Relaxed structures: Ba2Ir2SnSi

One point defect at a time was put into Ba2Ir2SnSi: Si vacancy; Ba vacancy (next to 4 Ir and 4 Sn); Ir vacancy. The perfect cell has 24 atoms. Its lattice was held, and the atoms relaxed.

A neutral Si vacancy in Ba2Ir2SnSi (P4mm), 24-atom cell, relaxed in PBEsol:
{"group": "I4mm", "cell": {"a": 8.541, "c": 17.421}, "sites": [["Ba", "2a", 0, 0, 0.4434], ["Ba", "2a", 0, 0, 0.9471], ["Ba", "4b", 0, 0.5, 0.4484], ["Ba", "8c", 0.2439, 0.2439, 0.753], ["Ir", "8d", 0, 0.24, 0.6125], ["Ir", "8d", 0, 0.2435, 0.1125], ["Si", "2a", 0, 0, 0.1814], ["Si", "4b", 0, 0.5, 0.1642], ["Sn", "8c", 0.2499, 0.2499, 0.5238]]}

A neutral Ba vacancy (next to 4 Ir and 4 Sn) in Ba2Ir2SnSi (P4mm), 24-atom cell, relaxed in PBEsol:
{"group": "I4mm", "cell": {"a": 8.541, "c": 17.421}, "sites": [["Ba", "2a", 0, 0, 0.9507], ["Ba", "4b", 0, 0.5, 0.4434], ["Ba", "8c", 0.2431, 0.2431, 0.2585], ["Ir", "8d", 0, 0.2484, 0.6162], ["Ir", "8d", 0, 0.2534, 0.1069], ["Si", "2a", 0, 0, 0.1644], ["Si", "2a", 0, 0, 0.68], ["Si", "4b", 0, 0.5, 0.1744], ["Sn", "8c", 0.2377, 0.2377, 0.5198]]}

A neutral Ir vacancy in Ba2Ir2SnSi (P4mm), 24-atom cell, relaxed in PBEsol:
{"group": "Imm2", "cell": {"a": 8.541, "b": 8.541, "c": 17.421}, "sites": [["Ba", "4c", 0.2192, 0.5, 0.208], ["Ba", "4c", 0.2487, 0, 0.1851], ["Ba", "4d", 0, 0.2412, 0.5025], ["Ba", "4d", 0, 0.2561, 0.0059], ["Ir", "2a", 0, 0, 0.8615], ["Ir", "2b", 0, 0.5, 0.3598], ["Ir", "2b", 0, 0.5, 0.8543], ["Ir", "8e", 0.2379, 0.2459, 0.8618], ["Si", "4c", 0.2472, 0, 0.9261], ["Si", "4c", 0.2499, 0.5, 0.9121], ["Sn", "4d", 0, 0.1962, 0.2932], ["Sn", "4d", 0, 0.244, 0.7641]]}
